Tetragonal MgAg2TiSe4 from first principles

The starting structure is a calculated one from the Alexandria database (agm004785452).

PBEsol: plane-wave DFT (our DFT code), gave the structure
HSE06: hybrid DFT (our DFT code), at the PBEsol geometry
SevenNet-0+D3(BJ): machine-learned potential, relaxed for itself
r2SCAN: meta-GGA DFT (our DFT code), relaxed for itself

Computing times, on virtual CPUs of a shared AMD EPYC server
Method | k-points | One run
PBEsol (our DFT code) | 6×6×6 | 55 s on 1 CPU
r2SCAN (our DFT code) | 6×6×6 | 51 s on 1 CPU
TASK (VASP) | 6×6×6 | not given
TPSSh (VASP) | 3×3×3 | not given
HSE06 (our DFT code) | 3×3×3 | 67 s on 1 CPU
SevenNet-0+D3(BJ) | n/a | under 1 s on 1 CPU
PBEsol+DMFT (w2dynamics) | 6×6×6 | not given
One run is the wall time to compute the 8-atom cell from scratch, at fixed geometry with those k-points, plus any analysis of its bands, orbitals and charges, which differs between methods. DMFT's k-points and times are for primitive cells, which can have fewer atoms, and one run covers its bands and all the iterations of its loop.

The crystal is tetragonal (I-4). Its primitive cell in extended XYZ format, in Å:
8
Lattice="0 5.7659 -4.1864 0 5.7659 4.1864 4.1864 -5.7659 0" pbc="T T T"
Mg 0 5.766 0
Ti 2.093 2.883 -2.093
Se 0.132 7.275 2.073
Se 2.114 -1.509 0.132
Se 4.054 1.509 -2.073
Se 2.073 4.257 -0.132
Ag 0 0 0
Ag 2.093 2.883 2.093

Mg has 4 Se at 2.57 Å; Ti has 4 Se at 2.39 Å; Ag has 4 Se at 2.60 to 2.62 Å.

At 0 K, PBEsol finds a vibration that is very soft or unstable, though r2SCAN finds no imaginary vibration at the zone centre.

Property | Method and value
Band gap (eV) | PBEsol gives 1.01, HSE06 gives 2.00, r2SCAN gives 1.35
Formation energy (eV/atom) | PBEsol gives −0.656, SevenNet-0+D3(BJ) gives −0.627, r2SCAN gives −0.852
Volume per atom (Å³) | PBEsol gives 25.26, SevenNet-0+D3(BJ) gives 25.88, r2SCAN gives 26.07
Mean static permittivity | r2SCAN gives 10.6
Bulk modulus (GPa) | PBEsol gives 55, r2SCAN gives 52
Harmonic-mean hole mass (m_e) | PBEsol gives 0.89, r2SCAN gives 1.00
Mean electronic permittivity | PBEsol gives 8.85, r2SCAN gives 7.31

In PBEsol the gap is indirect; the valence edge is mainly Se p and Ag d; the conduction edge is mainly Ti d. Dynamical mean-field theory (PBEsol+DMFT in w2dynamics; U = 3.7 eV and J = 0.57 eV on Ti d; a static U of 3 eV on Se p) describes the paramagnet at 600 K. Such results depend on U and J, and a gap is typically 0.6 eV off. The paramagnet is an insulator, whose states are 6% Ti d just below the gap and 77% just above. It has a gap of about 1.1 eV and no large unscreened d moment.